Relaxed structures: Ti2MoNi

In Ti2MoNi, every Mo atom was replaced by V, Zr, Ta or W. Each began in the structure of Ti2MoNi, and the atoms and the lattice relaxed within its symmetry.

Ti2MoNi (P4/mmm), relaxed in rVV10 (VASP):
{"group": "P4/mmm", "cell": {"a": 3.145, "c": 6.075}, "sites": [["Mo", "1c", 0.5, 0.5, 0], ["Ni", "1d", 0.5, 0.5, 0.5], ["Ti", "2g", 0, 0, 0.2528]]}

Ti2MoNi (P4/mmm), relaxed in r2SCAN+rVV10 (our DFT code):
{"group": "P4/mmm", "cell": {"a": 3.103, "c": 6.002}, "sites": [["Mo", "1c", 0.5, 0.5, 0], ["Ni", "1d", 0.5, 0.5, 0.5], ["Ti", "2g", 0, 0, 0.2529]]}

Ti2MoNi (P4/mmm), relaxed in OFR2 (VASP):
{"group": "P4/mmm", "cell": {"a": 3.099, "c": 5.995}, "sites": [["Mo", "1c", 0.5, 0.5, 0], ["Ni", "1d", 0.5, 0.5, 0.5], ["Ti", "2g", 0, 0, 0.2527]]}

Ti2VNi (P4/mmm), relaxed in rVV10 (VASP):
{"group": "P4/mmm", "cell": {"a": 3.052, "c": 6.205}, "sites": [["Ni", "1d", 0.5, 0.5, 0.5], ["Ti", "2g", 0, 0, 0.2528], ["V", "1c", 0.5, 0.5, 0]]}

Ti2VNi (P4/mmm), relaxed in r2SCAN+rVV10 (our DFT code):
{"group": "P4/mmm", "cell": {"a": 3.014, "c": 6.157}, "sites": [["Ni", "1d", 0.5, 0.5, 0.5], ["Ti", "2g", 0, 0, 0.2548], ["V", "1c", 0.5, 0.5, 0]]}

Ti2VNi (P4/mmm), relaxed in OFR2 (VASP):
{"group": "P4/mmm", "cell": {"a": 3.009, "c": 6.147}, "sites": [["Ni", "1d", 0.5, 0.5, 0.5], ["Ti", "2g", 0, 0, 0.2545], ["V", "1c", 0.5, 0.5, 0]]}

Ti2ZrNi (P4/mmm), relaxed in rVV10 (VASP):
{"group": "P4/mmm", "cell": {"a": 3.089, "c": 7.09}, "sites": [["Ni", "1d", 0.5, 0.5, 0.5], ["Ti", "2g", 0, 0, 0.2913], ["Zr", "1c", 0.5, 0.5, 0]]}

Ti2ZrNi (P4/mmm), relaxed in r2SCAN+rVV10 (our DFT code):
{"group": "P4/mmm", "cell": {"a": 3.052, "c": 7.04}, "sites": [["Ni", "1d", 0.5, 0.5, 0.5], ["Ti", "2g", 0, 0, 0.2929], ["Zr", "1c", 0.5, 0.5, 0]]}

Ti2ZrNi (P4/mmm), relaxed in OFR2 (VASP):
{"group": "P4/mmm", "cell": {"a": 3.044, "c": 7.03}, "sites": [["Ni", "1d", 0.5, 0.5, 0.5], ["Ti", "2g", 0, 0, 0.2924], ["Zr", "1c", 0.5, 0.5, 0]]}

Ti2TaNi (P4/mmm), relaxed in PBEsol (our DFT code) (doubtful: it relaxed to a cell whose proportions differ from the given one's by over 8%):
{"group": "P4/mmm", "cell": {"a": 2.982, "c": 6.792}, "sites": [["Ni", "1d", 0.5, 0.5, 0.5], ["Ta", "1c", 0.5, 0.5, 0], ["Ti", "2g", 0, 0, 0.2768]]}

Ti2TaNi (P4/mmm), relaxed in rVV10 (VASP):
{"group": "P4/mmm", "cell": {"a": 3.009, "c": 7.023}, "sites": [["Ni", "1d", 0.5, 0.5, 0.5], ["Ta", "1c", 0.5, 0.5, 0], ["Ti", "2g", 0, 0, 0.2787]]}

Ti2TaNi (P4/mmm), relaxed in r2SCAN+rVV10 (our DFT code):
{"group": "P4/mmm", "cell": {"a": 2.923, "c": 7.191}, "sites": [["Ni", "1d", 0.5, 0.5, 0.5], ["Ta", "1c", 0.5, 0.5, 0], ["Ti", "2g", 0, 0, 0.2823]]}

Ti2TaNi (P4/mmm), relaxed in OFR2 (VASP):
{"group": "P4/mmm", "cell": {"a": 2.922, "c": 7.159}, "sites": [["Ni", "1d", 0.5, 0.5, 0.5], ["Ta", "1c", 0.5, 0.5, 0], ["Ti", "2g", 0, 0, 0.282]]}

Ti2WNi (P4/mmm), relaxed in rVV10 (VASP):
{"group": "P4/mmm", "cell": {"a": 3.148, "c": 6.109}, "sites": [["Ni", "1d", 0.5, 0.5, 0.5], ["Ti", "2g", 0, 0, 0.255], ["W", "1c", 0.5, 0.5, 0]]}

Ti2WNi (P4/mmm), relaxed in OFR2 (VASP):
{"group": "P4/mmm", "cell": {"a": 3.103, "c": 6.028}, "sites": [["Ni", "1d", 0.5, 0.5, 0.5], ["Ti", "2g", 0, 0, 0.2549], ["W", "1c", 0.5, 0.5, 0]]}

Ti2TaNi (P4/mmm), held on the lattice of Ti2MoNi, relaxed in r2SCAN (our DFT code):
{"group": "P4/mmm", "cell": {"a": 3.112, "c": 6.02}, "sites": [["Ni", "1d", 0.5, 0.5, 0.5], ["Ta", "1c", 0.5, 0.5, 0], ["Ti", "2g", 0, 0, 0.2669]]}

Ti2TaNi (started in P4/mmm), held on the lattice of Ti2MoNi, relaxed in PBEsol (our DFT code):
{"group": "Cmmm", "cell": {"a": 4.37, "b": 4.371, "c": 5.965}, "sites": [["Ni", "2c", 0, 0.5, 0.5], ["Ta", "2b", 0, 0.5, 0], ["Ti", "4k", 0, 0, 0.2662]]}

Ti2TaNi (P4/mmm), held on the lattice of Ti2MoNi, relaxed in rVV10 (VASP):
{"group": "P4/mmm", "cell": {"a": 3.145, "c": 6.075}, "sites": [["Ni", "1d", 0.5, 0.5, 0.5], ["Ta", "1c", 0.5, 0.5, 0], ["Ti", "2g", 0, 0, 0.2669]]}

Ti2TaNi (P4/mmm), held on the lattice of Ti2MoNi, relaxed in r2SCAN+rVV10 (our DFT code):
{"group": "P4/mmm", "cell": {"a": 3.103, "c": 6.002}, "sites": [["Ni", "1d", 0.5, 0.5, 0.5], ["Ta", "1c", 0.5, 0.5, 0], ["Ti", "2g", 0, 0, 0.2672]]}

Ti2TaNi (P4/mmm), held on the lattice of Ti2MoNi, relaxed in OFR2 (VASP):
{"group": "P4/mmm", "cell": {"a": 3.099, "c": 5.995}, "sites": [["Ni", "1d", 0.5, 0.5, 0.5], ["Ta", "1c", 0.5, 0.5, 0], ["Ti", "2g", 0, 0, 0.2667]]}

Ti2TaNi (P4/mmm), held on the lattice of Ti2MoNi, relaxed in HSE06 (our DFT code):
{"group": "P4/mmm", "cell": {"a": 3.107, "c": 6.027}, "sites": [["Ni", "1d", 0.5, 0.5, 0.5], ["Ta", "1c", 0.5, 0.5, 0], ["Ti", "2g", 0, 0, 0.2677]]}
